Computed properties of C13Si3 (P3m1)

C13Si3 was derived from Ge13Si3 (P3m1; itself made from Ge by substitution) by replacing Ge by C.

VASP relaxed the cell in PBEsol, with PBE PAW potentials (C, Si), a 520 eV cutoff, Gaussian smearing of 0.1 eV. A copy was also relaxed with the machine-learned potential MACE-MPA-0.

Computing times, on virtual CPUs of a shared server
Method | k-points | One run
PBEsol (VASP) | 14×14×2 | 2.4 min on 2 CPUs
MACE-MPA-0 | n/a | under 1 s on 1 CPU
One run is the wall time to compute the 16-atom cell from scratch, at fixed geometry with those k-points, plus any analysis of its bands, orbitals and charges, which differs between methods.

An atom moved by 1.4 Å as the cell relaxed, so its bonds may not be those that it was built with. A machine-learned potential finds that this structure, once disturbed, distorts and gains at least 24 meV per atom. The density of states is a broadened average over interpolated bands, and can be 20% or more from the value at the Fermi level itself. The formation energy's elemental references include diamond-cubic C.

The crystal is trigonal (P3m1). Its primitive cell in extended XYZ format, in Å:
16
Lattice="2.5805 0 0 -1.2902 2.2348 0 0 0 20.0565" pbc="T T T"
Si 0 0 4.781
Si 0 0 10.088
Si 1.29 0.745 7.319
C 0 0 2.804
C 0 0 0.219
C 0 1.49 2.312
C 1.29 0.745 9.194
C 0 1.49 0.73
C 0 0 14.608
C 0 0 16.145
C 0 0 18.738
C 0 0 12.016
C 0 1.49 14.096
C 1.29 0.745 16.659
C 1.29 0.745 18.223
C 0 1.49 12.522

Formation energy (eV/atom): PBEsol gives 0.269, MACE-MPA-0 gives 0.291
Volume per atom (Å³): PBEsol gives 7.23, MACE-MPA-0 gives 7.44
Density of states within 0.4 eV of E_F (states/eV per atom): PBEsol gives 0.08

It has no band gap in PBEsol, and the states at the Fermi level are mainly C p, Si p and Si s.

At 0 K, MACE-MPA-0 finds it unstable against strain. In PBEsol it is unstable against its elements.